Crystal record: CuV2O4 (Fd-3m)

CuV2O4 was derived from ZnV2O4 (Fd-3m) by replacing Zn by Cu.

Our DFT code relaxed the cell in r2SCAN, with our DFT code's soft PAW datasets, plane waves to 500 eV, Gaussian smearing of 0.1 eV. That geometry also served for PBEsol+SOC (VASP). A copy was also relaxed with PBEsol (our DFT code).

Computing times, on virtual CPUs of a shared AMD EPYC server
Method | k-points | One run
r2SCAN (our DFT code) | 6×6×6 | 58 s on 1 CPU
PBEsol (our DFT code) | 6×6×6 | 27 s on 1 CPU
PBEsol+SOC (VASP) | 6×6×6 | not given
TASK (VASP) | 6×6×6 | not given
r2SCAN+rVV10 (our DFT code) | 6×6×6 | 40 s on 1 CPU
One run is the wall time to compute the 14-atom cell from scratch, at fixed geometry with those k-points, plus any analysis of its bands, orbitals and charges, which differs between methods.

r2SCAN tends to overstate a metal's moments. r2SCAN often misses the gap of magnetic compounds like this one. Bulk CuV2O4 was computed with parallel spins. At its relaxed geometry under PBEsol, the lower of two antiparallel starts ends about 25 meV per magnetic atom lower, so the moment, gap and stability given are not the ground state's. That test may not hold for r2SCAN, which finds much larger moments.

Method | Formation energy (eV/atom) | Spin moment per atom (μB) | Volume per atom (Å³) | Bulk modulus (GPa)
r2SCAN | −2.162 | 0.43 | 10.30 | n/a
PBEsol | −1.927 | 0.36 | 10.02 | 170
PBEsol+SOC | n/a | 0.40 | n/a | n/a

It has no band gap in r2SCAN, and the states at the Fermi level are mainly V d. The hybrid HSE06 in our DFT code has no result, as its electronic state failed the program's own checks. The hybrid HSE06 in the program VASP has no result, as it failed a test of convergence.

At 0 K, r2SCAN finds no imaginary vibration at the zone centre, though PBEsol finds it unstable in this magnetic order.

{"space_group": "Fd-3m (No. 227, origin choice 1)", "abc_angstrom": [8.324, 8.324, 8.324], "angles": [90, 90, 90], "sites": [["O", "32e", 0.113, 0.113, 0.387], ["V", "16d", 0.125, 0.125, 0.625], ["Cu", "8a", 0, 0, 0]]}